Relaxed structures: ZrSnO4

Biaxial strain was applied to ZrSnO4 in the (001) plane. Positive strain is tensile. Indices refer to the conventional cell of the ordered crystal (C2). The atoms and the rest of the lattice relaxed, so that the only stress is the imposed one.

ZrSnO4 (C2), relaxed in r2SCAN (VASP):
{"group": "C2", "cell": {"a": 10.502, "b": 5.737, "c": 9.87, "beta": 93.46}, "sites": [["O", "2a", 0, 0.4567, 0], ["O", "2b", 0, 0.7354, 0.5], ["O", "4c", 0.1692, 0.4675, 0.7341], ["O", "4c", 0.2055, 0.0602, 0.9645], ["O", "4c", 0.2164, 0.3768, 0.4273], ["Sn", "4c", 0.1674, 0.6118, 0.5574], ["Zr", "4c", 0.1644, 0.3877, 0.9268]]}

ZrSnO4 (C2), +0.5% biaxial strain in the (001) plane, relaxed in r2SCAN (VASP):
{"group": "C2", "cell": {"a": 10.563, "b": 5.759, "c": 9.843, "beta": 93.28}, "sites": [["O", "2a", 0, 0.4523, 0], ["O", "2b", 0, 0.7309, 0.5], ["O", "4c", 0.1691, 0.4681, 0.734], ["O", "4c", 0.2075, 0.0621, 0.9642], ["O", "4c", 0.2193, 0.3788, 0.4273], ["Sn", "4c", 0.1673, 0.6119, 0.5569], ["Zr", "4c", 0.1644, 0.3876, 0.9271]]}

ZrSnO4 (C2), +0.5% biaxial strain in the (001) plane, relaxed in PBEsol (VASP):
{"group": "C2", "cell": {"a": 10.424, "b": 5.847, "c": 10.004, "beta": 92.2}, "sites": [["O", "2a", 0, 0.4854, 0], ["O", "2b", 0, 0.713, 0.5], ["O", "4c", 0.1677, 0.4596, 0.7342], ["O", "4c", 0.206, 0.0946, 0.9764], ["O", "4c", 0.2148, 0.3485, 0.4306], ["Sn", "4c", 0.1675, 0.588, 0.5562], ["Zr", "4c", 0.1654, 0.41, 0.9273]]}

ZrSnO4 (C2), +1% biaxial strain in the (001) plane, relaxed in r2SCAN (VASP):
{"group": "C2", "cell": {"a": 10.615, "b": 5.788, "c": 9.842, "beta": 92.98}, "sites": [["O", "2a", 0, 0.4528, 0], ["O", "2b", 0, 0.7236, 0.5], ["O", "4c", 0.1689, 0.4676, 0.734], ["O", "4c", 0.209, 0.0677, 0.9655], ["O", "4c", 0.2218, 0.3771, 0.4281], ["Sn", "4c", 0.1672, 0.6091, 0.5564], ["Zr", "4c", 0.1644, 0.3904, 0.9276]]}

ZrSnO4 (C2), +1% biaxial strain in the (001) plane, relaxed in PBEsol (VASP):
{"group": "C2", "cell": {"a": 10.475, "b": 5.876, "c": 9.99, "beta": 91.97}, "sites": [["O", "2a", 0, 0.4839, 0], ["O", "2b", 0, 0.7073, 0.5], ["O", "4c", 0.1677, 0.4592, 0.7341], ["O", "4c", 0.2077, 0.0988, 0.9773], ["O", "4c", 0.2174, 0.3484, 0.4309], ["Sn", "4c", 0.1674, 0.5864, 0.5557], ["Zr", "4c", 0.1654, 0.4116, 0.9276]]}

ZrSnO4 (C2), +1.5% biaxial strain in the (001) plane, relaxed in r2SCAN (VASP):
{"group": "C2", "cell": {"a": 10.667, "b": 5.816, "c": 9.846, "beta": 92.79}, "sites": [["O", "2a", 0, 0.4513, 0], ["O", "2b", 0, 0.7166, 0.5], ["O", "4c", 0.1686, 0.4687, 0.7344], ["O", "4c", 0.211, 0.073, 0.9659], ["O", "4c", 0.2236, 0.3749, 0.4293], ["Sn", "4c", 0.167, 0.6065, 0.5561], ["Zr", "4c", 0.1645, 0.3929, 0.928]]}

ZrSnO4 (C2), +1.5% biaxial strain in the (001) plane, relaxed in PBEsol (VASP):
{"group": "C2", "cell": {"a": 10.527, "b": 5.906, "c": 9.984, "beta": 91.89}, "sites": [["O", "2a", 0, 0.4811, 0], ["O", "2b", 0, 0.7021, 0.5], ["O", "4c", 0.1677, 0.4606, 0.7344], ["O", "4c", 0.2099, 0.1028, 0.9772], ["O", "4c", 0.2189, 0.347, 0.4319], ["Sn", "4c", 0.1674, 0.5849, 0.5553], ["Zr", "4c", 0.1655, 0.4131, 0.928]]}

ZrSnO4 (C2), +1.5% biaxial strain in the (001) plane, other dimensions held, relaxed in r2SCAN (VASP) (doubtful: a control may not isolate what it is meant to, or may not be quite as described):
{"group": "C2", "cell": {"a": 10.669, "b": 5.816, "c": 9.852, "beta": 93.5}, "sites": [["O", "2a", 0, 0.4515, 0], ["O", "2b", 0, 0.7181, 0.5], ["O", "4c", 0.1683, 0.4701, 0.7349], ["O", "4c", 0.2107, 0.0733, 0.9653], ["O", "4c", 0.2218, 0.3724, 0.4303], ["Sn", "4c", 0.1672, 0.606, 0.5562], ["Zr", "4c", 0.1638, 0.3935, 0.9281]]}

ZrSnO4 (C2), +1.5% biaxial strain in the (001) plane, other dimensions held, relaxed in PBEsol (VASP):
{"group": "C2", "cell": {"a": 10.528, "b": 5.906, "c": 10.02, "beta": 92.42}, "sites": [["O", "2a", 0, 0.4807, 0], ["O", "2b", 0, 0.7018, 0.5], ["O", "4c", 0.1675, 0.4635, 0.7353], ["O", "4c", 0.2101, 0.1039, 0.9763], ["O", "4c", 0.217, 0.3433, 0.4339], ["Sn", "4c", 0.1674, 0.5835, 0.5558], ["Zr", "4c", 0.165, 0.4145, 0.9281]]}
